Relaxed structures: CdSn3O4

In CdSn3O4, every Cd atom was replaced by Mg or Zn. Each began in the structure of CdSn3O4, and the atoms and the lattice relaxed within its symmetry.

CdSn3O4 (P4mm), unstable to distortion according to a learned potential, relaxed in optB88-vdW (SIESTA):
{"group": "P4mm", "cell": {"a": 3.997, "c": 9.211}, "sites": [["Cd", "1a", 0, 0, 0.6102], ["O", "2c", 0, 0.5, 0.5091], ["O", "2c", 0, 0.5, 0.9915], ["Sn", "1a", 0, 0, 0.1219], ["Sn", "1b", 0.5, 0.5, 0.3941], ["Sn", "1b", 0.5, 0.5, 0.8725]]}

MgSn3O4 (P4mm), unstable to distortion according to a learned potential, relaxed in optB88-vdW (SIESTA):
{"group": "P4mm", "cell": {"a": 3.931, "c": 9.452}, "sites": [["Mg", "1a", 0, 0, 0.565], ["O", "2c", 0, 0.5, 0.5185], ["O", "2c", 0, 0.5, 0.9985], ["Sn", "1a", 0, 0, 0.125], ["Sn", "1b", 0.5, 0.5, 0.3992], ["Sn", "1b", 0.5, 0.5, 0.8767]]}

ZnSn3O4 (P4mm), unstable to distortion according to a learned potential, relaxed in optB88-vdW (SIESTA):
{"group": "P4mm", "cell": {"a": 3.923, "c": 9.245}, "sites": [["O", "2c", 0, 0.5, 0.5239], ["O", "2c", 0, 0.5, 0.9931], ["Sn", "1a", 0, 0, 0.1211], ["Sn", "1b", 0.5, 0.5, 0.3998], ["Sn", "1b", 0.5, 0.5, 0.8669], ["Zn", "1a", 0, 0, 0.5783]]}

ZnSn3O4 (P4mm), held on the lattice of CdSn3O4, relaxed in PBE+D3(BJ) (VASP):
{"group": "P4mm", "cell": {"a": 3.916, "c": 9.201}, "sites": [["O", "2c", 0, 0.5, 0.0008], ["O", "2c", 0, 0.5, 0.5148], ["Sn", "1a", 0, 0, 0.1272], ["Sn", "1b", 0.5, 0.5, 0.395], ["Sn", "1b", 0.5, 0.5, 0.8783], ["Zn", "1a", 0, 0, 0.5683]]}

ZnSn3O4 (P4mm), held on the lattice of CdSn3O4, relaxed in optB88-vdW (SIESTA):
{"group": "P4mm", "cell": {"a": 3.997, "c": 9.212}, "sites": [["O", "2c", 0, 0.5, 0.5255], ["O", "2c", 0, 0.5, 0.9929], ["Sn", "1a", 0, 0, 0.118], ["Sn", "1b", 0.5, 0.5, 0.4032], ["Sn", "1b", 0.5, 0.5, 0.8682], ["Zn", "1a", 0, 0, 0.5737]]}
